Relaxed structures from a DFT study of Gd on Zr's site in ZrSiO4 (I41/amd)

They can include metastable forms and reference structures, such as a clean host or a free molecule. Learned potentials proposed many of the starting structures, and made any amorphous part.

A periodic cell (GdO64Si16Zr15, net moment 1 μB), relaxed in HSE06:
96
Lattice="6.6226 -6.6226 5.988 6.6226 6.6226 5.988 -6.6226 -6.6226 5.988" pbc="T T T"
O -1.219 -1.67 2.669
O 1.22 -1.67 2.669
Si 0 -1.658 3.739
Zr 3.299 1.648 3.73
O 3.289 -0.439 4.146
O 3.304 -2.872 4.153
O 0 -2.89 4.797
O 0 -0.435 4.805
Si 3.253 -1.653 5.228
Zr 0 -4.966 5.277
O -4.527 -4.974 5.65
O -2.096 -4.965 5.662
O 2.096 -4.965 5.662
O 4.527 -4.974 5.65
O 4.573 1.609 5.707
O 2.119 1.654 5.651
O 2.025 -1.664 6.283
O 4.409 -1.629 6.34
Si -3.316 -4.967 6.732
Si 3.316 -4.967 6.732
Gd 6.623 -1.742 6.728
Zr 0.001 -1.648 6.732
Si 3.317 1.647 6.744
Zr 6.623 4.985 6.72
O 6.623 -3.899 7.127
O 0 -3.75 7.148
O 6.623 2.932 7.148
O 6.623 -6.267 7.186
O 0 -6.174 7.166
O 6.622 0.548 7.22
O -3.317 -6.183 7.807
O 3.318 -6.183 7.807
O -3.32 -3.758 7.814
O 3.32 -3.758 7.814
O 3.297 0.443 7.828
O 3.311 2.87 7.807
Zr -3.313 -8.283 8.221
Zr 3.314 -8.282 8.221
Si 0 -4.955 8.229
Si 6.623 -5.046 8.244
Zr 3.31 -1.657 8.229
Si 6.622 1.828 8.298
O -1.22 -8.266 8.62
O 1.221 -8.266 8.62
O -1.217 -1.647 8.647
O 1.218 -1.647 8.647
O 5.358 -1.647 8.761
O 7.888 -1.646 8.761
O 5.409 -4.994 9.32
O 7.837 -4.994 9.32
O -1.221 -4.935 9.298
O 1.222 -4.935 9.297
O 5.391 1.697 9.306
O 7.854 1.696 9.305
Si 0 -8.268 9.695
Zr 3.325 -4.974 9.718
Si 0 -1.645 9.715
Zr 3.282 1.652 9.734
Zr 9.964 1.652 9.734
Si 6.623 -1.646 9.765
O 3.319 -9.495 10.141
O 3.335 -7.061 10.135
O 3.276 -2.893 10.164
O 9.97 -2.894 10.164
O 3.29 -0.438 10.158
O 9.957 -0.438 10.158
O 0 -9.551 10.678
O 0 -7.007 10.711
O 0 -2.869 10.78
O 6.623 -2.874 10.832
O 0 -0.437 10.797
O 6.623 -0.42 10.834
Zr 0 -11.596 11.218
Si 3.37 -8.275 11.216
Zr 6.623 -4.967 11.235
Zr 0.001 -4.94 11.155
Si 3.306 -1.662 11.222
Si 9.94 -1.662 11.222
O 4.506 -4.968 11.639
O 2.052 -5.014 11.693
O 2.214 -8.251 12.328
O 4.599 -8.287 12.271
O 2.094 -1.661 12.302
O 4.525 -1.658 12.291
O 8.721 -1.658 12.291
O 11.152 -1.661 12.302
Si 3.307 -4.976 12.731
Zr 6.623 -1.657 12.722
O 6.623 -6.174 13.127
O 6.623 -3.753 13.148
O 3.327 -6.18 13.816
O 3.312 -3.753 13.795
Zr 3.314 -8.279 14.217
Si 6.623 -4.97 14.216
O 5.404 -4.993 15.284
O 7.841 -4.994 15.284

A periodic cell (GdO64Si16Zr15, charge +1), relaxed in DD-RSH-CAM:
96
Lattice="6.6226 -6.6226 5.988 6.6226 6.6226 5.988 -6.6226 -6.6226 5.988" pbc="T T T"
O -1.186 -1.705 2.648
O 1.228 -1.668 2.72
Si -0.016 -1.676 3.753
Zr 3.309 1.637 3.761
O 3.29 -2.848 4.158
O 3.264 -0.442 4.163
O -0.087 -2.869 4.848
O -0.095 -0.477 4.838
Zr -0.009 -4.974 5.25
Si 3.186 -1.648 5.235
O -4.515 -4.95 5.665
O -2.105 -4.941 5.673
O 2.094 -4.908 5.65
O 4.516 -4.936 5.651
O 2.112 1.645 5.675
O 4.534 1.627 5.659
O 1.956 -1.668 6.277
O 4.329 -1.605 6.35
Si 3.307 -4.927 6.721
Zr -0.029 -1.673 6.725
Si 3.328 1.64 6.742
Si -3.314 -4.937 6.751
Gd 6.447 -1.747 6.823
Zr 6.667 4.965 6.766
O 6.613 0.551 7.083
O 6.622 -6.273 7.21
O 0.043 -6.184 7.168
O 6.663 -3.916 7.155
O -0.054 -3.761 7.188
O 6.641 2.915 7.176
O -3.29 -6.151 7.828
O 3.305 -6.15 7.759
O -3.355 -3.727 7.835
O 3.316 -3.729 7.82
O 3.296 0.445 7.836
O 3.355 2.856 7.8
Zr 3.382 -8.271 8.147
Si 0.012 -4.984 8.25
Si 6.617 1.679 8.231
Zr -3.302 -8.262 8.259
Si 6.641 -5.056 8.269
Zr 3.275 -1.631 8.282
O 1.288 -8.439 8.548
O -1.138 -8.187 8.735
O -1.203 -1.656 8.657
O 1.203 -1.661 8.651
O 7.885 -1.671 8.723
O 5.354 -1.668 8.823
O 5.427 -4.964 9.33
O 1.228 -4.938 9.316
O 5.409 1.644 9.311
O 7.818 1.667 9.316
O -1.165 -5.053 9.369
O 7.838 -5.031 9.353
Si 0.137 -8.495 9.639
Zr 3.336 -4.91 9.705
Si 0.014 -1.649 9.729
Zr 3.303 1.657 9.734
Zr 9.929 1.686 9.731
Si 6.648 -1.667 9.78
O 3.463 -7.008 9.986
O 3.274 -9.458 10.106
O 10.005 -2.866 10.184
O 3.291 -2.844 10.188
O 3.288 -0.429 10.19
O 9.984 -0.437 10.181
O -0.037 -9.617 10.725
O 0.683 -7.251 10.751
O 0.012 -2.855 10.808
O 0.018 -0.462 10.812
O 6.662 -0.45 10.842
O 6.667 -2.876 10.854
Si 3.266 -8.171 11.036
Zr -0.002 -11.65 11.244
Si 9.979 -1.65 11.244
Zr 6.617 -4.985 11.253
Zr 0.04 -4.849 11.263
Si 3.332 -1.637 11.263
O 1.693 -7.808 11.6
O 2.118 -4.941 11.646
O 4.522 -4.981 11.664
O 11.188 -1.653 12.303
O 4.545 -1.644 12.337
O 8.762 -1.649 12.281
O 4.137 -8.248 12.357
O 2.131 -1.646 12.351
Si 3.315 -4.966 12.739
Zr 6.653 -1.664 12.71
O 6.603 -6.208 13.14
O 6.593 -3.781 13.166
O 3.247 -6.18 13.817
O 3.337 -3.752 13.815
Si 6.61 -5.005 14.226
Zr 3.35 -8.259 14.37
O 5.396 -5.036 15.288
O 7.829 -5.003 15.289

A periodic cell (GdO64Si16Zr15, charge -1), relaxed in DD-RSH-CAM:
96
Lattice="6.6226 -6.6226 5.988 6.6226 6.6226 5.988 -6.6226 -6.6226 5.988" pbc="T T T"
O -1.215 -1.656 2.677
O 1.215 -1.656 2.676
Si 0 -1.656 3.742
Zr 3.314 1.657 3.742
O 3.286 -2.865 4.152
O 3.287 -0.448 4.153
O 0 -2.871 4.806
O 0 -0.442 4.808
Si 3.242 -1.656 5.23
Zr 0 -4.962 5.251
O -4.514 -4.969 5.654
O -2.102 -4.965 5.664
O 2.102 -4.965 5.665
O 4.515 -4.969 5.655
O 2.103 1.652 5.665
O 4.515 1.657 5.654
O 2.021 -1.656 6.284
O 4.385 -1.656 6.341
Si -3.312 -4.967 6.735
Si 3.312 -4.967 6.736
Zr 0.001 -1.658 6.745
Gd 6.622 -1.656 6.736
Si 3.313 1.654 6.736
Zr 6.622 4.966 6.727
O 6.623 -3.893 7.13
O 6.623 0.58 7.13
O 6.623 -6.258 7.187
O 0 -6.173 7.169
O 0 -3.761 7.154
O 6.623 2.947 7.188
O -3.314 -6.177 7.806
O 3.315 -6.178 7.807
O -3.31 -3.765 7.817
O 3.31 -3.764 7.817
O 3.31 0.452 7.817
O 3.315 2.864 7.807
Zr -3.317 -8.278 8.225
Zr 3.317 -8.279 8.221
Si 0 -4.962 8.237
Si 6.623 -5.038 8.241
Zr 3.313 -1.657 8.232
Si 6.623 1.725 8.24
O -1.215 -8.28 8.616
O 1.215 -8.28 8.617
O -1.21 -1.656 8.659
O 1.211 -1.656 8.66
O 5.358 -1.657 8.78
O 7.887 -1.656 8.78
O 5.415 -4.993 9.319
O 7.831 -4.993 9.319
O -1.216 -4.945 9.299
O 1.216 -4.944 9.3
O 5.416 1.68 9.319
O 7.83 1.68 9.319
Si 0 -8.28 9.689
Zr 3.309 -4.966 9.727
Si 0 -1.657 9.73
Zr 3.311 1.652 9.73
Zr 9.936 1.653 9.731
Si 6.623 -1.657 9.77
O 3.337 -9.487 10.14
O 3.337 -7.072 10.141
O 3.288 -2.874 10.161
O 9.958 -2.874 10.161
O 3.288 -0.439 10.16
O 9.958 -0.439 10.16
O 0 -9.544 10.68
O 0.001 -7.015 10.679
O 0 -2.867 10.8
O 6.622 -2.871 10.844
O 0 -0.446 10.8
O 6.622 -0.442 10.843
Zr -0.001 -11.589 11.227
Si 3.382 -8.279 11.219
Zr 0 -4.971 11.228
Zr 6.624 -4.974 11.236
Si 3.306 -1.656 11.222
Si 9.94 -1.656 11.222
O 2.109 -4.966 11.642
O 4.521 -4.971 11.653
O 2.238 -8.279 12.33
O 4.603 -8.279 12.272
O 2.106 -1.657 12.306
O 4.516 -1.657 12.291
O 8.73 -1.657 12.29
O 11.141 -1.657 12.305
Si 3.31 -4.969 12.724
Zr 6.624 -1.656 12.725
O 6.623 -6.174 13.142
O 6.623 -3.764 13.156
O 3.313 -6.171 13.806
O 3.309 -3.759 13.795
Zr 3.309 -8.28 14.221
Si 6.623 -4.974 14.226
O 5.405 -4.991 15.287
O 7.84 -4.991 15.287

A periodic cell (GdO64Si16Zr15, net moment 1 μB), relaxed in DD-RSH-CAM:
96
Lattice="6.6226 -6.6226 5.988 6.6226 6.6226 5.988 -6.6226 -6.6226 5.988" pbc="T T T"
O -1.212 -1.674 2.671
O 1.213 -1.674 2.671
Si 0 -1.656 3.74
Zr 3.296 1.65 3.732
O 3.291 -0.444 4.147
O 3.306 -2.865 4.154
O 0 -2.878 4.799
O 0 -0.44 4.802
Si 3.251 -1.652 5.226
Zr 0 -4.961 5.283
O -4.521 -4.975 5.65
O 4.521 -4.975 5.65
O -2.105 -4.966 5.665
O 2.106 -4.966 5.665
O 4.575 1.611 5.704
O 2.131 1.654 5.652
O 2.029 -1.66 6.278
O 4.398 -1.633 6.34
Si -3.318 -4.968 6.733
Si 3.318 -4.968 6.733
Gd 6.623 -1.772 6.725
Zr 0.001 -1.644 6.727
Si 3.326 1.649 6.74
Zr 6.623 4.983 6.723
O 6.623 -3.926 7.124
O 0 -3.755 7.144
O 6.623 -6.272 7.193
O 0 -6.165 7.161
O 6.623 0.547 7.249
O 6.623 2.923 7.153
O -3.32 -6.175 7.808
O 3.32 -6.175 7.808
O -3.322 -3.766 7.815
O 3.323 -3.766 7.815
O 3.314 0.451 7.825
O 3.315 2.863 7.805
Zr -3.315 -8.283 8.222
Zr 3.315 -8.283 8.222
Si 6.623 -5.058 8.248
Si 0 -4.954 8.22
Zr 3.312 -1.656 8.233
Si 6.623 1.862 8.326
O -1.213 -8.264 8.617
O 1.213 -8.264 8.617
O -1.21 -1.646 8.646
O 1.211 -1.646 8.646
O 5.367 -1.65 8.764
O 7.879 -1.65 8.764
O 5.416 -4.996 9.322
O 7.83 -4.996 9.322
O -1.212 -4.934 9.29
O 1.213 -4.934 9.29
O 5.396 1.707 9.315
O 7.849 1.707 9.315
Si 0 -8.267 9.692
Zr 3.327 -4.973 9.72
Si 0 -1.643 9.711
Zr 3.281 1.654 9.733
Zr 9.965 1.654 9.733
Si 6.623 -1.648 9.768
O 3.317 -9.487 10.141
O 3.333 -7.067 10.135
O 3.276 -2.884 10.164
O 9.97 -2.884 10.164
O 3.289 -0.445 10.158
O 9.958 -0.445 10.158
O 0 -9.547 10.67
O 0 -7.015 10.711
O 0 -2.862 10.774
O 6.623 -2.867 10.838
O 0 -0.445 10.795
O 6.623 -0.427 10.836
Zr 0 -4.931 11.126
Zr 0 -11.601 11.208
Si 3.373 -8.275 11.214
Zr 6.623 -4.968 11.237
Si 3.304 -1.662 11.222
Si 9.942 -1.662 11.222
O 4.493 -4.968 11.64
O 2.049 -5.012 11.691
O 2.226 -8.256 12.328
O 4.595 -8.283 12.266
O 2.099 -1.661 12.302
O 4.515 -1.657 12.292
O 8.731 -1.657 12.292
O 11.147 -1.661 12.302
Si 3.297 -4.974 12.728
Zr 6.623 -1.659 12.721
O 6.623 -6.165 13.125
O 6.623 -3.761 13.148
O 3.309 -6.171 13.813
O 3.308 -3.76 13.793
Zr 3.311 -8.279 14.221
Si 6.623 -4.971 14.214
O 5.411 -4.996 15.281
O 7.835 -4.996 15.281
